Hexagonal LiMn6In3Sb3 from first principles

This crystal was derived from LiCo6In3Sb3 (P-6m2; itself made from LiCo6Ge6 by substitution) by replacing Co by Mn.

The geometry is from PBEsol (VASP, 520 eV cutoff) under symmetry constraints. Values from the machine-learned potential SevenNet-0 follow a separate relaxation.

Computing times, on virtual CPUs of a shared server
Method | k-points | One run
PBEsol (VASP) | 7×7×4 | 2.8 min on 16 CPUs
SevenNet-0 | n/a | under 1 s on 1 CPU
One run is the wall time to compute the 13-atom cell from scratch, at fixed geometry with those k-points, plus any analysis of its bands, orbitals and charges, which differs between methods.

The density of states is a broadened average over interpolated bands, and can be 20% or more from the value at the Fermi level itself. The formation energy's elemental references include antiferromagnetic fcc Mn. Bulk LiMn6In3Sb3 was computed with parallel spins. At its relaxed geometry under PBEsol, one antiparallel start ends about 90 meV per magnetic atom higher, and no other order was tried.

The crystal is hexagonal (P-6m2). Its primitive cell in POSCAR format:
LiMn6In3Sb3
1.0
5.384 0 0
-2.692 4.6627 0
0 0 8.6998
Li Mn In Sb
1 6 3 3
Direct
0 0 0
0.5007 0.4993 0.2535
0.9987 0.4993 0.2535
0.5007 0.0013 0.7465
0.5007 0.4993 0.7465
0.9987 0.4993 0.7465
0.5007 0.0013 0.2535
0 0 0.2993
0 0 0.7007
0.3333 0.6667 0
0.6667 0.3333 0
0.3333 0.6667 0.5
0.6667 0.3333 0.5

Formation energy (eV/atom): PBEsol gives 0.034, SevenNet-0 gives 0.019
Spin moment per atom (μB): PBEsol gives 1.02
Volume per atom (Å³): PBEsol gives 16.80, SevenNet-0 gives 17.79
Bulk modulus (GPa): SevenNet-0 gives 64
Density of states within 0.4 eV of E_F (states/eV per atom): PBEsol gives 0.68

It has no band gap in PBEsol, and the states at the Fermi level are mainly Mn d.

At 0 K, SevenNet-0 finds no imaginary vibration in a supercell of 52 atoms. In PBEsol it is unstable against its elements.